Relaxed structures: MgSnO3

One point defect at a time was put into MgSnO3: Mg vacancy; Mg-on-Sn antisite. The perfect cell has 40 atoms. Its lattice was held, and the atoms relaxed.

A neutral Mg vacancy in MgSnO3 (R-3), 40-atom cell, spin-polarized, relaxed in PBEsol (VASP):
{"group": "R3", "cell": {"a": 10.558, "c": 14.1}, "sites": [["Mg", "3a", 0, 0, 0.3559], ["Mg", "9b", 0.0017, 0.5015, 0.6428], ["Mg", "9b", 0.0028, 0.5005, 0.3566], ["O", "9b", 0.0004, 0.8517, 0.2487], ["O", "9b", 0.0036, 0.3512, 0.2506], ["O", "9b", 0.0173, 0.8133, 0.5854], ["O", "9b", 0.0177, 0.1824, 0.0834], ["O", "9b", 0.0189, 0.6839, 0.083], ["O", "9b", 0.1595, 0.0007, 0.7545], ["O", "9b", 0.1678, 0.4839, 0.0863], ["O", "9b", 0.1715, 0.6838, 0.5808], ["Sn", "3a", 0, 0, 0.1457], ["Sn", "3a", 0, 0, 0.8395], ["Sn", "9b", 0.0025, 0.5018, 0.1467], ["Sn", "9b", 0.0025, 0.5004, 0.8531]]}

A neutral Mg-on-Sn antisite in MgSnO3 (R-3), 40-atom cell, spin-polarized, relaxed in PBEsol (VASP):
{"group": "R3", "cell": {"a": 10.558, "c": 14.1}, "sites": [["Mg", "3a", 0, 0, 0.3585], ["Mg", "3a", 0, 0, 0.6492], ["Mg", "3a", 0, 0, 0.8533], ["Mg", "9b", 0.0015, 0.5016, 0.6424], ["Mg", "9b", 0.1663, 0.8315, 0.6892], ["O", "9b", 0.0012, 0.3503, 0.2495], ["O", "9b", 0.0024, 0.1534, 0.7489], ["O", "9b", 0.0034, 0.8518, 0.2495], ["O", "9b", 0.0156, 0.8318, 0.5835], ["O", "9b", 0.0184, 0.1821, 0.0839], ["O", "9b", 0.0188, 0.6824, 0.0843], ["O", "9b", 0.1622, 0.482, 0.0851], ["O", "9b", 0.1676, 0.6829, 0.5804], ["Sn", "3a", 0, 0, 0.1477], ["Sn", "9b", 0.1676, 0.3352, 0.1864], ["Sn", "9b", 0.1696, 0.34, 0.4808]]}
